Relaxed structures: BaSc2Pt2

In BaSc2Pt2, one Sc atom in 10 was replaced by Mg, Ti or Zr. All runs used one cell of 25 atoms, in which the atoms and the lattice relaxed.

Mg substituting for Sc in BaSc2Pt2 (I4/mmm), 1 in 10, relaxed in r2SCAN:
{"group": "I-4", "cell": {"a": 10.082, "c": 11.952}, "sites": [["Ba", "2a", 0, 0, 0], ["Ba", "8g", 0.0989, 0.697, 0.5013], ["Mg", "2d", 0, 0.5, 0.75], ["Pt", "4e", 0, 0, 0.377], ["Pt", "8g", 0.1016, 0.7061, 0.8818], ["Pt", "8g", 0.1048, 0.7014, 0.1247], ["Sc", "2c", 0, 0.5, 0.25], ["Sc", "8g", 0.0968, 0.1979, 0.2481], ["Sc", "8g", 0.0992, 0.2077, 0.7479]]}

Mg substituting for Sc in BaSc2Pt2 (I4/mmm), 1 in 10, relaxed in PBEsol:
{"group": "I-4", "cell": {"a": 10.002, "c": 11.707}, "sites": [["Ba", "2a", 0, 0, 0], ["Ba", "8g", 0.099, 0.6965, 0.5015], ["Mg", "2d", 0, 0.5, 0.75], ["Pt", "4e", 0, 0, 0.3797], ["Pt", "8g", 0.1016, 0.7063, 0.8839], ["Pt", "8g", 0.1045, 0.7019, 0.1231], ["Sc", "2c", 0, 0.5, 0.25], ["Sc", "8g", 0.0973, 0.1979, 0.2484], ["Sc", "8g", 0.0991, 0.2069, 0.7475]]}

Ti substituting for Sc in BaSc2Pt2 (I4/mmm), 1 in 10, relaxed in r2SCAN:
{"group": "I-4", "cell": {"a": 10.157, "c": 11.7}, "sites": [["Ba", "2a", 0, 0, 0], ["Ba", "8g", 0.0986, 0.7002, 0.5016], ["Pt", "4e", 0, 0, 0.3768], ["Pt", "8g", 0.0961, 0.6923, 0.8736], ["Pt", "8g", 0.1007, 0.6988, 0.1209], ["Sc", "2c", 0, 0.5, 0.25], ["Sc", "8g", 0.0998, 0.1996, 0.2478], ["Sc", "8g", 0.1, 0.2019, 0.7506], ["Ti", "2d", 0, 0.5, 0.75]]}

Ti substituting for Sc in BaSc2Pt2 (I4/mmm), 1 in 10, relaxed in PBEsol:
{"group": "I-4", "cell": {"a": 10.084, "c": 11.441}, "sites": [["Ba", "2a", 0, 0, 0], ["Ba", "8g", 0.0986, 0.7005, 0.5016], ["Pt", "4e", 0, 0, 0.3781], ["Pt", "8g", 0.0961, 0.6921, 0.8753], ["Pt", "8g", 0.1006, 0.6988, 0.1192], ["Sc", "2c", 0, 0.5, 0.25], ["Sc", "8g", 0.1001, 0.1998, 0.2478], ["Sc", "8g", 0.1001, 0.2016, 0.7509], ["Ti", "2d", 0, 0.5, 0.75]]}

Zr substituting for Sc in BaSc2Pt2 (I4/mmm), 1 in 10, relaxed in r2SCAN:
{"group": "I-4", "cell": {"a": 10.216, "c": 11.705}, "sites": [["Ba", "2a", 0, 0, 0], ["Ba", "8g", 0.0997, 0.7017, 0.4997], ["Pt", "4e", 0, 0, 0.377], ["Pt", "8g", 0.0994, 0.6992, 0.1213], ["Pt", "8g", 0.0995, 0.6975, 0.8758], ["Sc", "2c", 0, 0.5, 0.25], ["Sc", "8g", 0.1002, 0.1982, 0.7513], ["Sc", "8g", 0.1007, 0.2008, 0.2494], ["Zr", "2d", 0, 0.5, 0.75]]}

Zr substituting for Sc in BaSc2Pt2 (I4/mmm), 1 in 10, relaxed in PBEsol:
{"group": "I-4", "cell": {"a": 10.14, "c": 11.457}, "sites": [["Ba", "2a", 0, 0, 0], ["Ba", "8g", 0.0997, 0.7018, 0.4997], ["Pt", "4e", 0, 0, 0.3782], ["Pt", "8g", 0.0994, 0.6992, 0.1199], ["Pt", "8g", 0.0995, 0.6976, 0.8773], ["Sc", "2c", 0, 0.5, 0.25], ["Sc", "8g", 0.1003, 0.1982, 0.7513], ["Sc", "8g", 0.1005, 0.2007, 0.2494], ["Zr", "2d", 0, 0.5, 0.75]]}
